Trigonal ScTiGa2O6 from first principles

ScTiGa2O6 was built from Al2O3 (R-3c) by replacing 50% of the Al by Ga in an ordered pattern, then replacing 50% of the Al by Sc in an ordered pattern, then replacing Al by Ti.

Method
VASP relaxed the cell in PBEsol, with PBE PAW potentials (O, Sc_sv, Ti_sv, Ga_d), a 520 eV cutoff, Gaussian smearing of 0.1 eV. A copy was also relaxed with the machine-learned potential SevenNet-l3i5.

Computing times, on virtual CPUs of a shared server
Method | k-points | One run
PBEsol (VASP) | 7×7×7 | 4.7 min on 2 CPUs
SevenNet-l3i5 | n/a | under 1 s on 1 CPU
One run is the wall time to compute the 10-atom cell from scratch, at fixed geometry with those k-points, plus any analysis of its bands, orbitals and charges, which differs between methods.

The density of states is a broadened average over interpolated bands, and can be 20% or more from the value at the Fermi level itself. PBEsol often misses the gap of magnetic compounds like this one. Bulk ScTiGa2O6 was computed with parallel spins. At its relaxed geometry under PBEsol, one antiparallel start ends about 40 meV per magnetic atom higher, and no other order was tried.

Structure
{"space_group": "R3 (No. 146, hexagonal axes)", "abc_angstrom": [5.132, 5.132, 13.741], "angles": [90, 90, 120], "sites": [["O", "9b", 0.3024, 0.3108, 0.249], ["O", "9b", 0.36, 0.0462, 0.0844], ["Sc", "3a", 0, 0, 0.358], ["Ga", "3a", 0, 0, 0.1457], ["Ti", "3a", 0, 0, 0.8534], ["Ga", "3a", 0, 0, 0.6425]]}

Properties
Formation energy (eV/atom): PBEsol gives −2.550, SevenNet-l3i5 gives −2.450
Spin moment per atom (μB): PBEsol gives 0.10
Volume per atom (Å³): PBEsol gives 10.45, SevenNet-l3i5 gives 10.77
Bulk modulus (GPa): SevenNet-l3i5 gives 170
Density of states at E_F (states/eV per atom): PBEsol gives 0.51

It has no band gap in PBEsol, and the states at the Fermi level are mainly Ti d.

Stability
At 0 K, SevenNet-l3i5 finds no imaginary vibration in a supercell of 80 atoms.